Relaxed structures: Zr3Ge3N8

Biaxial strain was applied to Zr3Ge3N8 in the (0001) plane. Positive strain is tensile. Indices refer to the conventional cell of the ordered crystal (R3). The atoms and the rest of the lattice relaxed, so that the only stress is the imposed one.

Zr3Ge3N8 (R3), +0.8% biaxial strain in the (0001) plane, relaxed in PBE (GPAW):
{"group": "R3", "cell": {"a": 10.166, "c": 6.504}, "sites": [["Ge", "9b", 0.04, 0.2093, 0.0924], ["N", "3a", 0, 0, 0.0539], ["N", "3a", 0, 0, 0.5386], ["N", "9b", 0.0137, 0.5283, 0.9621], ["N", "9b", 0.0177, 0.4749, 0.5045], ["Zr", "9b", 0.0575, 0.8396, 0.5768]]}

Zr3Ge3N8 (R3), +1.6% biaxial strain in the (0001) plane, relaxed in PBE (GPAW):
{"group": "R3", "cell": {"a": 10.247, "c": 6.449}, "sites": [["Ge", "9b", 0.0387, 0.2086, 0.0915], ["N", "3a", 0, 0, 0.0528], ["N", "3a", 0, 0, 0.5412], ["N", "9b", 0.0163, 0.529, 0.9633], ["N", "9b", 0.0172, 0.4754, 0.5028], ["Zr", "9b", 0.0536, 0.8379, 0.5778]]}

Zr3Ge3N8 (R3), +2.4% biaxial strain in the (0001) plane, relaxed in PBE (GPAW):
{"group": "R3", "cell": {"a": 10.327, "c": 6.397}, "sites": [["Ge", "9b", 0.0376, 0.208, 0.0907], ["N", "3a", 0, 0, 0.052], ["N", "3a", 0, 0, 0.5433], ["N", "9b", 0.017, 0.4754, 0.5011], ["N", "9b", 0.0187, 0.5301, 0.9643], ["Zr", "9b", 0.0502, 0.8366, 0.5788]]}

Zr3Ge3N8 (R3), +2.4% biaxial strain in the (0001) plane, other dimensions held, relaxed in PBE (GPAW):
{"group": "R3", "cell": {"a": 10.327, "c": 6.565}, "sites": [["Ge", "9b", 0.0396, 0.2095, 0.0915], ["N", "3a", 0, 0, 0.0587], ["N", "3a", 0, 0, 0.549], ["N", "9b", 0.0182, 0.533, 0.9615], ["N", "9b", 0.0193, 0.4737, 0.5005], ["Zr", "9b", 0.0542, 0.8379, 0.5772]]}
